NbTeSe4 (C2/c)

This crystal was modelled from TeSe2 (C2/m) by replacing 50% of the Te by Nb in an ordered pattern.

Method
r2SCAN+D3(BJ): meta-GGA DFT (our DFT code), gave the structure
HSE06+D3(BJ): hybrid DFT (our DFT code), relaxed for itself
rVV10: plane-wave DFT (our DFT code), relaxed for itself
HLE17: meta-GGA DFT (VASP), at the r2SCAN+D3(BJ) geometry

Computing times, on virtual CPUs of a shared AMD EPYC server
Method | k-points | One run
r2SCAN+D3(BJ) (our DFT code) | 5×5×4 | 2.1 min on 1 CPU
r2SCAN+D3(BJ) (VASP) | 5×5×4 | not given
rVV10 (our DFT code) | 5×5×4 | 73 s on 1 CPU
r2SCAN+rVV10 (VASP) | 5×5×4 | not given
HLE17 (VASP) | 5×5×4 | not given
HISS (our DFT code) | 3×3×2 | 96 s on 2 CPUs
HSE06+D3(BJ) (our DFT code) | 5×5×4 | 97 s on 8 CPUs
PBEsol+DMFT (w2dynamics) | 6×6×6 | not given
One run is the wall time to compute the 12-atom cell from scratch, at fixed geometry with those k-points, plus any analysis of its bands, orbitals and charges, which differs between methods. DMFT's k-points and times are for primitive cells, which can have fewer atoms, and one run covers its bands and all the iterations of its loop.

The cell's proportions changed by 30% as it relaxed. A machine-learned potential finds that this structure, once disturbed, distorts and gains at least 8 meV per atom. HSE06+D3(BJ) (our DFT code): In tests on layered crystals, this functional made a layer's own lattice about 1% too small, and put the layers about 3% too close. HSE06+D3(BJ) tends to make a metal's bands too wide and its moments too large, so a GGA is often nearer to measurement. HLE17 is the meta-GGA TPSS with its exchange raised by a quarter and its correlation halved, for band gaps. The density of states is a broadened average over interpolated bands, and can be 20% or more from the value at the Fermi level itself.

Structure
{"space_group": "C2/c (No. 15)", "abc_angstrom": [12.112, 7.764, 6.415], "angles": [90, 91.43, 90], "sites": [["Se", "8f", 0.3687, 0.1211, 0.0737], ["Se", "8f", 0.1277, 0.1495, 0.401], ["Te", "4e", 0, 0.1112, 0.75], ["Nb", "4e", 0, 0.4107, 0.25]]}

Properties
Formation energy (eV/atom): r2SCAN+D3(BJ) gives −0.406, HSE06+D3(BJ) gives −0.368, rVV10 gives −0.310
Volume per atom (Å³): r2SCAN+D3(BJ) gives 25.13, HSE06+D3(BJ) gives 23.15, rVV10 gives 26.03
Density of states within 0.4 eV of E_F (states/eV per atom): r2SCAN+D3(BJ) gives 0.48, HSE06+D3(BJ) gives 0.35, rVV10 gives 0.54, HLE17 gives 0.52

It has no band gap in r2SCAN+D3(BJ), and the states at the Fermi level are mainly Nb d. It has none in HSE06+D3(BJ) either. Dynamical mean-field theory (PBEsol+DMFT in w2dynamics; U = 3 eV and J = 0.48 eV on Nb d; a static U of 3 eV on Se p and 2 eV on Te p) describes the paramagnet at 600 K. Such results depend on U and J, and some true Mott insulators stay metals. The paramagnet is a Fermi liquid. It has a mass enhancement of 1.3 and no large unscreened d moment.

Stability
At 0 K, r2SCAN+D3(BJ) finds it unstable, with imaginary vibration at the zone centre (down to 140i cm⁻¹).